Relaxed structures: Au2AgIn2Sn

In Au2AgIn2Sn, a fraction x of the Au atoms was replaced by Cu. Every composition used one cell of 12 atoms with 4 of these sites, and the atoms and the lattice relaxed.

Au2AgIn2Sn (P-4m2), relaxed in r2SCAN (our DFT code):
{"group": "P-4m2", "cell": {"a": 4.68, "c": 6.343}, "sites": [["Ag", "1d", 0, 0, 0.5], ["Au", "2g", 0, 0.5, 0.7518], ["In", "1b", 0.5, 0.5, 0], ["In", "1c", 0.5, 0.5, 0.5], ["Sn", "1a", 0, 0, 0]]}

Au2AgIn2Sn (P-4m2), relaxed in PBEsol (VASP):
{"group": "P-4m2", "cell": {"a": 4.643, "c": 6.299}, "sites": [["Ag", "1d", 0, 0, 0.5], ["Au", "2g", 0, 0.5, 0.7501], ["In", "1b", 0.5, 0.5, 0], ["In", "1c", 0.5, 0.5, 0.5], ["Sn", "1a", 0, 0, 0]]}

Au2AgIn2Sn (P-4m2), relaxed in LDA (our DFT code):
{"group": "P-4m2", "cell": {"a": 4.598, "c": 6.22}, "sites": [["Ag", "1d", 0, 0, 0.5], ["Au", "2g", 0, 0.5, 0.7494], ["In", "1b", 0.5, 0.5, 0], ["In", "1c", 0.5, 0.5, 0.5], ["Sn", "1a", 0, 0, 0]]}

Au2AgIn2Sn (P-4m2), relaxed in HSE06 (our DFT code):
{"group": "P-4m2", "cell": {"a": 4.69, "c": 6.365}, "sites": [["Ag", "1d", 0, 0, 0.5], ["Au", "2g", 0, 0.5, 0.7536], ["In", "1b", 0.5, 0.5, 0], ["In", "1c", 0.5, 0.5, 0.5], ["Sn", "1a", 0, 0, 0]]}

CuAu3Ag2In4Sn2 (Fmm2), relaxed in PBEsol (VASP):
{"group": "Fmm2", "cell": {"a": 9.111, "b": 9.182, "c": 12.537}, "sites": [["Ag", "8c", 0, 0.2352, 0.5055], ["Au", "4a", 0, 0, 0.12], ["Au", "8b", 0.25, 0.25, 0.375], ["Cu", "4a", 0, 0, 0.6301], ["In", "8d", 0.2379, 0, 0.5023], ["In", "8d", 0.2462, 0, 0.7476], ["Sn", "8c", 0, 0.2447, 0.7445]]}

CuAu3Ag2In4Sn2 (Fmm2), relaxed in LDA (our DFT code):
{"group": "Fmm2", "cell": {"a": 9.003, "b": 9.095, "c": 12.386}, "sites": [["Ag", "8c", 0, 0.234, 0.506], ["Au", "4a", 0, 0, 0.1189], ["Au", "8b", 0.25, 0.25, 0.3752], ["Cu", "4a", 0, 0, 0.6307], ["In", "8d", 0.2365, 0, 0.5024], ["In", "8d", 0.2462, 0, 0.7476], ["Sn", "8c", 0, 0.2446, 0.744]]}

CuAu3Ag2In4Sn2 (Fmm2), relaxed in HSE06 (our DFT code):
{"group": "Fmm2", "cell": {"a": 9.238, "b": 9.249, "c": 12.684}, "sites": [["Ag", "8d", 0.2375, 0, 0.9956], ["Au", "4a", 0, 0, 0.3753], ["Au", "8b", 0.25, 0.25, 0.1266], ["Cu", "4a", 0, 0, 0.8706], ["In", "8c", 0, 0.2418, 0.9978], ["In", "8c", 0, 0.245, 0.7531], ["Sn", "8d", 0.2439, 0, 0.754]]}

CuAuAgIn2Sn (Pmm2), relaxed in r2SCAN (our DFT code):
{"group": "Pmm2", "cell": {"a": 4.506, "b": 4.527, "c": 6.344}, "sites": [["Ag", "1a", 0, 0, 0.4808], ["Au", "1c", 0.5, 0, 0.7516], ["Cu", "1b", 0, 0.5, 0.2465], ["In", "1d", 0.5, 0.5, 0.0117], ["In", "1d", 0.5, 0.5, 0.4901], ["Sn", "1a", 0, 0, 0.0193]]}

CuAuAgIn2Sn (Pmm2), relaxed in PBEsol (VASP):
{"group": "Pmm2", "cell": {"a": 4.479, "b": 4.509, "c": 6.279}, "sites": [["Ag", "1a", 0, 0, 0.4815], ["Au", "1c", 0.5, 0, 0.7502], ["Cu", "1b", 0, 0.5, 0.2488], ["In", "1d", 0.5, 0.5, 0.0108], ["In", "1d", 0.5, 0.5, 0.4899], ["Sn", "1a", 0, 0, 0.0188]]}

CuAuAgIn2Sn (Pmm2), relaxed in LDA (our DFT code):
{"group": "Pmm2", "cell": {"a": 4.415, "b": 4.458, "c": 6.219}, "sites": [["Ag", "1a", 0, 0, 0.4801], ["Au", "1c", 0.5, 0, 0.75], ["Cu", "1b", 0, 0.5, 0.2491], ["In", "1d", 0.5, 0.5, 0.0111], ["In", "1d", 0.5, 0.5, 0.4892], ["Sn", "1a", 0, 0, 0.0205]]}

CuAuAgIn2Sn (Pmm2), relaxed in HSE06 (our DFT code):
{"group": "Pmm2", "cell": {"a": 4.547, "b": 4.566, "c": 6.33}, "sites": [["Ag", "1a", 0, 0, 0.5157], ["Au", "1b", 0, 0.5, 0.2472], ["Cu", "1c", 0.5, 0, 0.7547], ["In", "1d", 0.5, 0.5, 0.5091], ["In", "1d", 0.5, 0.5, 0.9881], ["Sn", "1a", 0, 0, 0.9852]]}

Cu3AuAg2In4Sn2 (Fmm2), relaxed in PBEsol (VASP):
{"group": "Fmm2", "cell": {"a": 8.92, "b": 8.925, "c": 12.279}, "sites": [["Ag", "8c", 0, 0.238, 0.4961], ["Au", "4a", 0, 0, 0.122], ["Cu", "4a", 0, 0, 0.6285], ["Cu", "8b", 0.25, 0.25, 0.3743], ["In", "8d", 0.2392, 0, 0.4974], ["In", "8d", 0.2449, 0, 0.7528], ["Sn", "8c", 0, 0.2448, 0.754]]}

Cu3AuAg2In4Sn2 (Fmm2), relaxed in LDA (our DFT code):
{"group": "Fmm2", "cell": {"a": 8.807, "b": 8.817, "c": 12.128}, "sites": [["Ag", "8d", 0.2369, 0, 0.0043], ["Au", "4a", 0, 0, 0.3788], ["Cu", "4a", 0, 0, 0.871], ["Cu", "8b", 0.25, 0.25, 0.1254], ["In", "8c", 0, 0.2382, 0.0027], ["In", "8c", 0, 0.2449, 0.7472], ["Sn", "8d", 0.2447, 0, 0.7455]]}

Cu3AuAg2In4Sn2 (Fmm2), relaxed in HSE06 (our DFT code):
{"group": "Fmm2", "cell": {"a": 9.017, "b": 9.043, "c": 12.457}, "sites": [["Ag", "8c", 0, 0.2398, 0.4964], ["Au", "4a", 0, 0, 0.1256], ["Cu", "4a", 0, 0, 0.6278], ["Cu", "8b", 0.25, 0.25, 0.3728], ["In", "8d", 0.2422, 0, 0.4979], ["In", "8d", 0.2438, 0, 0.7529], ["Sn", "8c", 0, 0.244, 0.7534]]}

Cu2AgIn2Sn (P-4m2), relaxed in r2SCAN (our DFT code):
{"group": "P-4m2", "cell": {"a": 4.43, "c": 6.123}, "sites": [["Ag", "1d", 0, 0, 0.5], ["Cu", "2g", 0, 0.5, 0.7528], ["In", "1b", 0.5, 0.5, 0], ["In", "1c", 0.5, 0.5, 0.5], ["Sn", "1a", 0, 0, 0]]}

Cu2AgIn2Sn (P-4m2), relaxed in PBEsol (VASP):
{"group": "P-4m2", "cell": {"a": 4.402, "c": 6.074}, "sites": [["Ag", "1d", 0, 0, 0.5], ["Cu", "2g", 0, 0.5, 0.7511], ["In", "1b", 0.5, 0.5, 0], ["In", "1c", 0.5, 0.5, 0.5], ["Sn", "1a", 0, 0, 0]]}

Cu2AgIn2Sn (P-4m2), relaxed in LDA (our DFT code):
{"group": "P-4m2", "cell": {"a": 4.345, "c": 5.998}, "sites": [["Ag", "1d", 0, 0, 0.5], ["Cu", "2g", 0, 0.5, 0.7508], ["In", "1b", 0.5, 0.5, 0], ["In", "1c", 0.5, 0.5, 0.5], ["Sn", "1a", 0, 0, 0]]}

Cu2AgIn2Sn (P-4m2), relaxed in HSE06 (our DFT code):
{"group": "P-4m2", "cell": {"a": 4.464, "c": 6.158}, "sites": [["Ag", "1d", 0, 0, 0.5], ["Cu", "2g", 0, 0.5, 0.754], ["In", "1b", 0.5, 0.5, 0], ["In", "1c", 0.5, 0.5, 0.5], ["Sn", "1a", 0, 0, 0]]}
